Crystal record: MnFe2Co (Immm)

The starting structure is that of Fe (Im-3m), with 1/4 of the Fe replaced by Mn and 1/4 of the Fe replaced by Co in one ordered arrangement.

PBEsol: plane-wave DFT (VASP), gave the structure
MACE-MPA-0: machine-learned potential, relaxed for itself
r2SCAN: meta-GGA DFT (VASP), at the PBEsol geometry

Computing times, on virtual CPUs of a shared server
Method | k-points | One run
PBEsol (VASP) | 14×14×14 | 3.1 min on 4 CPUs
r2SCAN (VASP) | 14×14×14 | 4.2 min on 12 CPUs
MACE-MPA-0 | n/a | under 1 s on 1 CPU
One run is the wall time to compute the 4-atom cell from scratch, at fixed geometry with those k-points, plus any analysis of its bands, orbitals and charges, which differs between methods.

The formation energy's elemental references include antiferromagnetic fcc Mn. The plasma energy is the unscreened one, from the bands' slopes on the Fermi surface, which was sampled on a fine grid of its own, and not on the k-mesh. It is not the plasmon's energy, which is shifted by transitions between bands. Among metals that have been measured, Drude fits to optical data mostly come within 10% of such values for simple and noble metals. They are up to about 40% lower for transition metals and their compounds, and lower still for strongly correlated ones. The mean over directions is a root mean square. The spins were started parallel, and another order may lie lower.

Orthorhombic, Immm (No. 71), with a = 2.779 Å, b = 3.943 Å, c = 7.911 Å
Mn 2a (0, 0, 0)
Fe 4j (1/2, 0, 0.250)
Co 2c (0, 0, 1/2)

At 0 K, MACE-MPA-0 finds no imaginary vibration in a supercell of 64 atoms. In PBEsol it is unstable against its elements.

Property | PBEsol | MACE-MPA-0 | r2SCAN
Formation energy (eV/atom) | 0.053 | 0.025 | n/a
Spin moment per atom (μB) | 1.95 | n/a | 2.40
Volume per atom (Å³) | 10.84 | 11.62 | n/a
Drude plasma energy (mean over directions), in eV | 5.07 | n/a | n/a

It has no band gap in PBEsol, and the states at the Fermi level are mainly Fe d and Mn d.